Relaxed structures: ZrWC

In ZrWC, one Zr atom in 9 was replaced by Y, Mo or Hf. All runs used one cell of 27 atoms, in which the atoms and the lattice relaxed.

Y substituting for Zr in ZrWC (P3m1), 1 in 9, relaxed in PBE (VASP):
{"group": "R3m", "cell": {"a": 9.45, "c": 15.348}, "sites": [["C", "9b", 0.2208, 0.4417, 0.1169], ["C", "9b", 0.222, 0.111, 0.1157], ["C", "9b", 0.2222, 0.4444, 0.4508], ["W", "9b", 0.1082, 0.5541, 0.8566], ["W", "9b", 0.1087, 0.5544, 0.5263], ["W", "9b", 0.1099, 0.2199, 0.5258], ["Y", "3a", 0, 0, 0.3517], ["Zr", "3a", 0, 0, 0.0248], ["Zr", "3a", 0, 0, 0.6941], ["Zr", "18c", 0.0006, 0.3327, 0.6922]]}

Mo substituting for Zr in ZrWC (P3m1), 1 in 9, relaxed in PBE (VASP):
{"group": "R3m", "cell": {"a": 9.412, "c": 15.076}, "sites": [["C", "9b", 0.2212, 0.1106, 0.116], ["C", "9b", 0.2215, 0.443, 0.4497], ["C", "9b", 0.2215, 0.4431, 0.1149], ["Mo", "3a", 0, 0, 0.0345], ["W", "9b", 0.1097, 0.2194, 0.5248], ["W", "9b", 0.1101, 0.2201, 0.8598], ["W", "9b", 0.111, 0.2219, 0.1919], ["Zr", "3a", 0, 0, 0.3573], ["Zr", "3a", 0, 0, 0.6919], ["Zr", "18c", 0.0023, 0.3355, 0.6908]]}
